Relaxed structures: Sr2PtZn3Ga4

In Sr2PtZn3Ga4, every Zn atom was replaced by Cd or In. Each began in the structure of Sr2PtZn3Ga4, and the atoms and the lattice relaxed within its symmetry.

Sr2PtZn3Ga4 (P-4m2), relaxed in PBEsol (our DFT code):
{"group": "P-4m2", "cell": {"a": 4.3, "c": 10.587}, "sites": [["Ga", "1c", 0.5, 0.5, 0.5], ["Ga", "1d", 0, 0, 0.5], ["Ga", "2g", 0, 0.5, 0.8736], ["Pt", "1a", 0, 0, 0], ["Sr", "2g", 0, 0.5, 0.2471], ["Zn", "1b", 0.5, 0.5, 0], ["Zn", "2g", 0, 0.5, 0.6341]]}

Sr2PtZn3Ga4 (P-4m2), relaxed in WC (Quantum ESPRESSO):
{"group": "P-4m2", "cell": {"a": 4.3, "c": 10.578}, "sites": [["Ga", "1c", 0.5, 0.5, 0.5], ["Ga", "1d", 0, 0, 0.5], ["Ga", "2g", 0, 0.5, 0.8732], ["Pt", "1a", 0, 0, 0], ["Sr", "2g", 0, 0.5, 0.2472], ["Zn", "1b", 0.5, 0.5, 0], ["Zn", "2g", 0, 0.5, 0.634]]}

Sr2PtZn3Ga4 (P-4m2), relaxed in MS-B86bl (VASP):
{"group": "P-4m2", "cell": {"a": 4.387, "c": 10.598}, "sites": [["Ga", "1c", 0.5, 0.5, 0.5], ["Ga", "1d", 0, 0, 0.5], ["Ga", "2g", 0, 0.5, 0.8791], ["Pt", "1a", 0, 0, 0], ["Sr", "2g", 0, 0.5, 0.2453], ["Zn", "1b", 0.5, 0.5, 0], ["Zn", "2g", 0, 0.5, 0.635]]}

Sr2PtZn3Ga4 (P-4m2), relaxed in r2SCAN+SOC (our DFT code):
{"group": "P-4m2", "cell": {"a": 4.334, "c": 10.654}, "sites": [["Ga", "1c", 0.5, 0.5, 0.5], ["Ga", "1d", 0, 0, 0.5], ["Ga", "2g", 0, 0.5, 0.8752], ["Pt", "1a", 0, 0, 0], ["Sr", "2g", 0, 0.5, 0.2468], ["Zn", "1b", 0.5, 0.5, 0], ["Zn", "2g", 0, 0.5, 0.6334]]}

Sr2PtZn3Ga4 (P-4m2), relaxed in HISS (our DFT code):
{"group": "P-4m2", "cell": {"a": 4.366, "c": 10.667}, "sites": [["Ga", "1c", 0.5, 0.5, 0.5], ["Ga", "1d", 0, 0, 0.5], ["Ga", "2g", 0, 0.5, 0.8785], ["Pt", "1a", 0, 0, 0], ["Sr", "2g", 0, 0.5, 0.2463], ["Zn", "1b", 0.5, 0.5, 0], ["Zn", "2g", 0, 0.5, 0.6353]]}

Sr2PtZn3Ga4 (P-4m2), relaxed in HSE06 (our DFT code):
{"group": "P-4m2", "cell": {"a": 4.383, "c": 10.709}, "sites": [["Ga", "1c", 0.5, 0.5, 0.5], ["Ga", "1d", 0, 0, 0.5], ["Ga", "2g", 0, 0.5, 0.8783], ["Pt", "1a", 0, 0, 0], ["Sr", "2g", 0, 0.5, 0.2458], ["Zn", "1b", 0.5, 0.5, 0], ["Zn", "2g", 0, 0.5, 0.6354]]}

Sr2PtZn3Ga4 (P-4m2), relaxed in optB88-vdW (CP2K):
{"group": "P-4m2", "cell": {"a": 4.443, "c": 10.629}, "sites": [["Ga", "1c", 0.5, 0.5, 0.5], ["Ga", "1d", 0, 0, 0.5], ["Ga", "2g", 0, 0.5, 0.8778], ["Pt", "1a", 0, 0, 0], ["Sr", "2g", 0, 0.5, 0.2445], ["Zn", "1b", 0.5, 0.5, 0], ["Zn", "2g", 0, 0.5, 0.6343]]}

Sr2PtCd3Ga4 (P-4m2), unstable to distortion according to a learned potential, relaxed in PBEsol (our DFT code):
{"group": "P-4m2", "cell": {"a": 4.475, "c": 11.01}, "sites": [["Cd", "1b", 0.5, 0.5, 0], ["Cd", "2g", 0, 0.5, 0.6397], ["Ga", "1c", 0.5, 0.5, 0.5], ["Ga", "1d", 0, 0, 0.5], ["Ga", "2g", 0, 0.5, 0.8798], ["Pt", "1a", 0, 0, 0], ["Sr", "2g", 0, 0.5, 0.2415]]}

Sr2PtCd3Ga4 (P-4m2), unstable to distortion according to a learned potential, relaxed in r2SCAN+SOC (our DFT code):
{"group": "P-4m2", "cell": {"a": 4.53, "c": 11.027}, "sites": [["Cd", "1b", 0.5, 0.5, 0], ["Cd", "2g", 0, 0.5, 0.6393], ["Ga", "1c", 0.5, 0.5, 0.5], ["Ga", "1d", 0, 0, 0.5], ["Ga", "2g", 0, 0.5, 0.8822], ["Pt", "1a", 0, 0, 0], ["Sr", "2g", 0, 0.5, 0.2413]]}

Sr2PtCd3Ga4 (P-4m2), unstable to distortion according to a learned potential, relaxed in HISS (our DFT code):
{"group": "P-4m2", "cell": {"a": 4.588, "c": 10.914}, "sites": [["Cd", "1b", 0.5, 0.5, 0], ["Cd", "2g", 0, 0.5, 0.6413], ["Ga", "1c", 0.5, 0.5, 0.5], ["Ga", "1d", 0, 0, 0.5], ["Ga", "2g", 0, 0.5, 0.8883], ["Pt", "1a", 0, 0, 0], ["Sr", "2g", 0, 0.5, 0.2404]]}

Sr2PtCd3Ga4 (P-4m2), unstable to distortion according to a learned potential, relaxed in HSE06 (our DFT code):
{"group": "P-4m2", "cell": {"a": 4.6, "c": 10.962}, "sites": [["Cd", "1b", 0.5, 0.5, 0], ["Cd", "2g", 0, 0.5, 0.6411], ["Ga", "1c", 0.5, 0.5, 0.5], ["Ga", "1d", 0, 0, 0.5], ["Ga", "2g", 0, 0.5, 0.8874], ["Pt", "1a", 0, 0, 0], ["Sr", "2g", 0, 0.5, 0.2402]]}

Sr2PtIn3Ga4 (P-4m2), unstable to distortion according to a learned potential, relaxed in PBEsol (our DFT code):
{"group": "P-4m2", "cell": {"a": 4.528, "c": 11.122}, "sites": [["Ga", "1c", 0.5, 0.5, 0.5], ["Ga", "1d", 0, 0, 0.5], ["Ga", "2g", 0, 0.5, 0.8782], ["In", "1b", 0.5, 0.5, 0], ["In", "2g", 0, 0.5, 0.639], ["Pt", "1a", 0, 0, 0], ["Sr", "2g", 0, 0.5, 0.2397]]}

Sr2PtIn3Ga4 (P-4m2), unstable to distortion according to a learned potential, relaxed in WC (Quantum ESPRESSO):
{"group": "P-4m2", "cell": {"a": 4.534, "c": 11.118}, "sites": [["Ga", "1c", 0.5, 0.5, 0.5], ["Ga", "1d", 0, 0, 0.5], ["Ga", "2g", 0, 0.5, 0.878], ["In", "1b", 0.5, 0.5, 0], ["In", "2g", 0, 0.5, 0.6388], ["Pt", "1a", 0, 0, 0], ["Sr", "2g", 0, 0.5, 0.2396]]}

Sr2PtIn3Ga4 (P-4m2), unstable to distortion according to a learned potential, relaxed in MS-B86bl (VASP):
{"group": "P-4m2", "cell": {"a": 4.581, "c": 11.229}, "sites": [["Ga", "1c", 0.5, 0.5, 0.5], ["Ga", "1d", 0, 0, 0.5], ["Ga", "2g", 0, 0.5, 0.8797], ["In", "1b", 0.5, 0.5, 0], ["In", "2g", 0, 0.5, 0.6382], ["Pt", "1a", 0, 0, 0], ["Sr", "2g", 0, 0.5, 0.2395]]}

Sr2PtIn3Ga4 (P-4m2), unstable to distortion according to a learned potential, relaxed in r2SCAN+SOC (our DFT code):
{"group": "P-4m2", "cell": {"a": 4.564, "c": 11.185}, "sites": [["Ga", "1c", 0.5, 0.5, 0.5], ["Ga", "1d", 0, 0, 0.5], ["Ga", "2g", 0, 0.5, 0.8785], ["In", "1b", 0.5, 0.5, 0], ["In", "2g", 0, 0.5, 0.638], ["Pt", "1a", 0, 0, 0], ["Sr", "2g", 0, 0.5, 0.2398]]}

Sr2PtIn3Ga4 (P-4m2), unstable to distortion according to a learned potential, relaxed in HISS (our DFT code):
{"group": "P-4m2", "cell": {"a": 4.556, "c": 11.212}, "sites": [["Ga", "1c", 0.5, 0.5, 0.5], ["Ga", "1d", 0, 0, 0.5], ["Ga", "2g", 0, 0.5, 0.8784], ["In", "1b", 0.5, 0.5, 0], ["In", "2g", 0, 0.5, 0.6387], ["Pt", "1a", 0, 0, 0], ["Sr", "2g", 0, 0.5, 0.24]]}

Sr2PtIn3Ga4 (P-4m2), unstable to distortion according to a learned potential, relaxed in HSE06 (our DFT code):
{"group": "P-4m2", "cell": {"a": 4.579, "c": 11.251}, "sites": [["Ga", "1c", 0.5, 0.5, 0.5], ["Ga", "1d", 0, 0, 0.5], ["Ga", "2g", 0, 0.5, 0.879], ["In", "1b", 0.5, 0.5, 0], ["In", "2g", 0, 0.5, 0.639], ["Pt", "1a", 0, 0, 0], ["Sr", "2g", 0, 0.5, 0.2394]]}

Sr2PtIn3Ga4 (P-4m2), unstable to distortion according to a learned potential, relaxed in optB88-vdW (CP2K):
{"group": "P-4m2", "cell": {"a": 4.643, "c": 11.316}, "sites": [["Ga", "1c", 0.5, 0.5, 0.5], ["Ga", "1d", 0, 0, 0.5], ["Ga", "2g", 0, 0.5, 0.8788], ["In", "1b", 0.5, 0.5, 0], ["In", "2g", 0, 0.5, 0.6389], ["Pt", "1a", 0, 0, 0], ["Sr", "2g", 0, 0.5, 0.2371]]}

Sr2PtCd3Ga4 (P-4m2), held on the lattice of Sr2PtZn3Ga4, relaxed in r2SCAN (our DFT code):
{"group": "P-4m2", "cell": {"a": 4.342, "c": 10.635}, "sites": [["Cd", "1b", 0.5, 0.5, 0], ["Cd", "2g", 0, 0.5, 0.6388], ["Ga", "1c", 0.5, 0.5, 0.5], ["Ga", "1d", 0, 0, 0.5], ["Ga", "2g", 0, 0.5, 0.876], ["Pt", "1a", 0, 0, 0], ["Sr", "2g", 0, 0.5, 0.2459]]}

Sr2PtCd3Ga4 (P-4m2), held on the lattice of Sr2PtZn3Ga4, relaxed in PBEsol (our DFT code):
{"group": "P-4m2", "cell": {"a": 4.3, "c": 10.587}, "sites": [["Cd", "1b", 0.5, 0.5, 0], ["Cd", "2g", 0, 0.5, 0.6388], ["Ga", "1c", 0.5, 0.5, 0.5], ["Ga", "1d", 0, 0, 0.5], ["Ga", "2g", 0, 0.5, 0.8744], ["Pt", "1a", 0, 0, 0], ["Sr", "2g", 0, 0.5, 0.2458]]}

Sr2PtCd3Ga4 (P-4m2), held on the lattice of Sr2PtZn3Ga4, relaxed in r2SCAN+SOC (our DFT code):
{"group": "P-4m2", "cell": {"a": 4.335, "c": 10.652}, "sites": [["Cd", "1b", 0.5, 0.5, 0], ["Cd", "2g", 0, 0.5, 0.6387], ["Ga", "1c", 0.5, 0.5, 0.5], ["Ga", "1d", 0, 0, 0.5], ["Ga", "2g", 0, 0.5, 0.8755], ["Pt", "1a", 0, 0, 0], ["Sr", "2g", 0, 0.5, 0.2456]]}

Sr2PtCd3Ga4 (P-4m2), held on the lattice of Sr2PtZn3Ga4, relaxed in HISS (our DFT code):
{"group": "P-4m2", "cell": {"a": 4.365, "c": 10.668}, "sites": [["Cd", "1b", 0.5, 0.5, 0], ["Cd", "2g", 0, 0.5, 0.64], ["Ga", "1c", 0.5, 0.5, 0.5], ["Ga", "1d", 0, 0, 0.5], ["Ga", "2g", 0, 0.5, 0.8784], ["Pt", "1a", 0, 0, 0], ["Sr", "2g", 0, 0.5, 0.2457]]}

Sr2PtCd3Ga4 (P-4m2), held on the lattice of Sr2PtZn3Ga4, relaxed in HSE06 (our DFT code):
{"group": "P-4m2", "cell": {"a": 4.383, "c": 10.71}, "sites": [["Cd", "1b", 0.5, 0.5, 0], ["Cd", "2g", 0, 0.5, 0.64], ["Ga", "1c", 0.5, 0.5, 0.5], ["Ga", "1d", 0, 0, 0.5], ["Ga", "2g", 0, 0.5, 0.8782], ["Pt", "1a", 0, 0, 0], ["Sr", "2g", 0, 0.5, 0.2452]]}
